Relaxed structures: Ba2SnO4

In Ba2SnO4, one Sn atom in 5 was replaced by Be, Ca or Rh. All runs used one cell of 35 atoms, in which the atoms and the lattice relaxed.

Be substituting for Sn in Ba2SnO4 (I4/mmm), 1 in 5, spin-polarized, relaxed in r2SCAN:
35
Lattice="-4.1318 -8.331 0 8.3593 -4.2133 0 -2.1137 6.2722 6.5637" pbc="T T T"
O -0.068 0.059 1.678
Ba -2.013 -2.067 1.85
Ba 2.036 -2.028 1.824
Ba -2.095 -6.319 1.864
Ba 2.131 -6.262 1.927
Ba 6.226 -2.096 1.929
O 4.242 -4.245 2.048
O 4.18 -8.39 2.058
O 0.109 -8.339 2.079
O 0.056 -4.236 2.059
O -2.004 -2.067 4.473
O 2.066 -2.118 4.494
O -2.058 2.036 4.492
O 2.128 2.027 4.503
Ba -0.019 -4.155 4.622
Ba 0.018 0.01 4.624
Ba 4.15 -4.26 4.688
Ba -4.209 -4.087 4.728
Ba 4.232 -0.008 4.702
O 2.046 -6.213 4.873
Be 1.74 -5.89 6.558
O 2.014 -4.228 6.558
O -4.044 -2.058 6.558
Sn -2.035 -2.077 6.558
Sn 2.091 -2.126 6.558
O 0.022 -2.04 6.558
O -2.005 0.002 6.558
O 2.132 -0.031 6.558
O -4.193 2.003 6.558
Sn -2.077 2.044 6.558
O 0.039 2.041 6.558
Sn 2.108 2.068 6.558
O 4.218 2.116 6.558
O -2.102 4.055 6.558
O 2.079 4.15 6.558

Be substituting for Sn in Ba2SnO4 (I4/mmm), 1 in 5, spin-polarized, relaxed in PBEsol:
35
Lattice="-4.1176 -8.2901 0 8.3133 -4.1842 0 -2.0979 6.2371 6.4987" pbc="T T T"
O -0.049 0.049 1.701
Ba -2.096 -6.285 1.845
Ba -2.001 -2.046 1.831
Ba 2.021 -2.014 1.811
Ba 2.113 -6.227 1.906
Ba 6.205 -2.092 1.897
O 4.143 -8.353 2.059
O 0.084 -8.291 2.077
O 0.059 -4.194 2.061
O 4.222 -4.227 2.052
O -2.014 -2.054 4.41
O 2.045 -2.116 4.427
O -2.039 2.043 4.426
O 2.124 2.01 4.435
Ba 4.12 -4.232 4.642
Ba -0.01 -4.145 4.59
Ba 0.015 0.01 4.58
Ba -4.194 -4.067 4.676
Ba 4.214 0.007 4.656
O 2.048 -6.188 4.786
Be 1.764 -5.898 6.493
O 2.015 -4.221 6.493
Sn -2.046 -2.065 6.493
Sn 2.076 -2.122 6.493
O -4.065 -2.047 6.493
O 0.011 -2.031 6.493
O -2.003 0.009 6.493
O 2.115 -0.035 6.493
O -4.168 2 6.493
O 0.041 2.035 6.493
Sn -2.065 2.053 6.493
Sn 2.109 2.057 6.493
O 4.211 2.098 6.493
O -2.088 4.074 6.493
O 2.066 4.131 6.493

Be substituting for Sn in Ba2SnO4 (I4/mmm), 1 in 5, spin-polarized, relaxed in r2SCAN+D3(BJ)-ATM:
35
Lattice="-4.1193 -8.3007 0 8.3289 -4.1954 0 -2.1048 6.2481 6.5518" pbc="T T T"
O -0.064 0.044 1.683
Ba 2.035 -2.021 1.827
Ba -2.096 -6.299 1.861
Ba 2.123 -6.241 1.929
Ba -2.01 -2.061 1.852
Ba 6.209 -2.087 1.925
O 4.224 -4.226 2.048
O 4.164 -8.352 2.057
O 0.102 -8.308 2.076
O 0.056 -4.208 2.056
O -2.003 -2.06 4.464
O 2.059 -2.104 4.483
O -2.049 2.04 4.484
O 2.119 2.022 4.492
Ba -0.015 -4.14 4.615
Ba 0.019 0.007 4.61
Ba 4.128 -4.246 4.679
Ba -4.189 -4.074 4.712
Ba 4.214 -0.008 4.688
O 2.041 -6.204 4.857
Be 1.744 -5.875 6.546
O 2.008 -4.211 6.546
O -4.041 -2.052 6.546
Sn -2.034 -2.069 6.546
Sn 2.083 -2.12 6.546
O 0.019 -2.031 6.546
O -2.003 0.003 6.546
O 2.122 -0.031 6.546
O -4.175 1.998 6.546
Sn -2.069 2.039 6.546
O 0.038 2.035 6.546
Sn 2.103 2.06 6.546
O 4.208 2.107 6.546
O -2.094 4.054 6.546
O 2.076 4.135 6.546

Be substituting for Sn in Ba2SnO4 (I4/mmm), 1 in 5, spin-polarized, relaxed in HSE06:
35
Lattice="-4.1447 -8.3427 0 8.3693 -4.2113 0 -2.1123 6.277 6.5336" pbc="T T T"
O -0.164 0.171 1.703
Ba -1.998 -2.091 1.841
Ba 1.984 -1.978 1.784
Ba -2.064 -6.346 1.864
Ba 2.085 -6.253 1.92
Ba 6.216 -2.072 1.943
O 4.182 -8.443 2.034
O 4.312 -4.26 2.015
O 0.147 -8.335 2.079
O 0.038 -4.288 2.052
O -1.965 -2.058 4.443
O 2.069 -2.166 4.488
O -2.074 1.989 4.47
O 2.2 2.017 4.506
Ba -0.041 -4.138 4.578
Ba -0.027 0.024 4.602
Ba 4.193 -4.28 4.658
Ba -4.273 -4.044 4.738
Ba 4.259 -0.025 4.68
O 1.948 -6.106 4.819
Be 1.756 -5.914 6.528
O 2.039 -4.29 6.528
O -4.016 -2.064 6.528
Sn -2.03 -2.084 6.528
O 0.034 -2.055 6.528
Sn 2.093 -2.087 6.528
O -1.985 -0.002 6.528
O 2.15 -0.021 6.528
O -4.213 1.969 6.528
Sn -2.093 2.046 6.528
O 0.033 2.053 6.528
Sn 2.076 2.074 6.528
O 4.281 2.107 6.528
O -2.114 4.031 6.528
O 2.087 4.145 6.528

Ca substituting for Sn in Ba2SnO4 (I4/mmm), 1 in 5, spin-polarized, relaxed in r2SCAN:
{"group": "I4/m", "cell": {"a": 9.402, "c": 13.331}, "sites": [["Ba", "4e", 0, 0, 0.3571], ["Ba", "16i", 0.0987, 0.2984, 0.1445], ["Ca", "2a", 0, 0, 0], ["O", "4c", 0, 0.5, 0], ["O", "4e", 0, 0, 0.1708], ["O", "8h", 0.0993, 0.8011, 0.5], ["O", "8h", 0.1069, 0.7893, 0], ["O", "16i", 0.0945, 0.2989, 0.3439], ["Sn", "8h", 0.0971, 0.2993, 0.5]]}

Ca substituting for Sn in Ba2SnO4 (I4/mmm), 1 in 5, spin-polarized, relaxed in PBEsol:
{"group": "I4/m", "cell": {"a": 9.37, "c": 13.173}, "sites": [["Ba", "4e", 0, 0, 0.3571], ["Ba", "16i", 0.0984, 0.7022, 0.1446], ["Ca", "2a", 0, 0, 0], ["O", "4c", 0, 0.5, 0], ["O", "4e", 0, 0, 0.1718], ["O", "8h", 0.0994, 0.1993, 0.5], ["O", "8h", 0.1063, 0.2095, 0], ["O", "16i", 0.095, 0.701, 0.342], ["Sn", "8h", 0.0976, 0.7005, 0.5]]}

Ca substituting for Sn in Ba2SnO4 (I4/mmm), 1 in 5, spin-polarized, relaxed in r2SCAN+D3(BJ)-ATM:
{"group": "I4/m", "cell": {"a": 9.375, "c": 13.298}, "sites": [["Ba", "4e", 0, 0, 0.3569], ["Ba", "16i", 0.0987, 0.2983, 0.1447], ["Ca", "2a", 0, 0, 0], ["O", "4c", 0, 0.5, 0], ["O", "4e", 0, 0, 0.1708], ["O", "8h", 0.0993, 0.8012, 0.5], ["O", "8h", 0.1068, 0.7894, 0], ["O", "16i", 0.0946, 0.2988, 0.3436], ["Sn", "8h", 0.097, 0.2993, 0.5]]}

Ca substituting for Sn in Ba2SnO4 (I4/mmm), 1 in 5, spin-polarized, relaxed in HSE06:
{"group": "I4/m", "cell": {"a": 9.391, "c": 13.304}, "sites": [["Ba", "4e", 0, 0, 0.3619], ["Ba", "16i", 0.1033, 0.3065, 0.1443], ["Ca", "2a", 0, 0, 0], ["O", "4c", 0, 0.5, 0], ["O", "4e", 0, 0, 0.1775], ["O", "8h", 0.0973, 0.8032, 0.5], ["O", "8h", 0.1071, 0.7923, 0], ["O", "16i", 0.0935, 0.2981, 0.3438], ["Sn", "8h", 0.1, 0.3004, 0.5]]}

Rh substituting for Sn in Ba2SnO4 (I4/mmm), 1 in 5, spin-polarized, relaxed in r2SCAN:
{"group": "I4/m", "cell": {"a": 9.26, "c": 13.263}, "sites": [["Ba", "4e", 0, 0, 0.3537], ["Ba", "16i", 0.0977, 0.2957, 0.1448], ["O", "4c", 0, 0.5, 0], ["O", "4e", 0, 0, 0.1522], ["O", "8h", 0.0986, 0.8035, 0], ["O", "8h", 0.0996, 0.8002, 0.5], ["O", "16i", 0.1021, 0.2997, 0.3449], ["Rh", "2a", 0, 0, 0], ["Sn", "8h", 0.1005, 0.3, 0.5]]}

Rh substituting for Sn in Ba2SnO4 (I4/mmm), 1 in 5, spin-polarized, relaxed in PBEsol:
{"group": "I4/m", "cell": {"a": 9.234, "c": 13.107}, "sites": [["Ba", "4e", 0, 0, 0.3537], ["Ba", "16i", 0.0976, 0.2949, 0.1444], ["O", "4c", 0, 0.5, 0], ["O", "4e", 0, 0, 0.1534], ["O", "8h", 0.0981, 0.8046, 0], ["O", "8h", 0.0993, 0.8001, 0.5], ["O", "16i", 0.1032, 0.2996, 0.3431], ["Rh", "2a", 0, 0, 0], ["Sn", "8h", 0.1009, 0.3002, 0.5]]}

Rh substituting for Sn in Ba2SnO4 (I4/mmm), 1 in 5, spin-polarized, relaxed in r2SCAN+D3(BJ)-ATM:
{"group": "I4/m", "cell": {"a": 9.235, "c": 13.234}, "sites": [["Ba", "4e", 0, 0, 0.3534], ["Ba", "16i", 0.0978, 0.2958, 0.145], ["O", "4c", 0, 0.5, 0], ["O", "4e", 0, 0, 0.1523], ["O", "8h", 0.0987, 0.8033, 0], ["O", "8h", 0.0996, 0.8002, 0.5], ["O", "16i", 0.102, 0.2996, 0.3447], ["Rh", "2a", 0, 0, 0], ["Sn", "8h", 0.1005, 0.3001, 0.5]]}
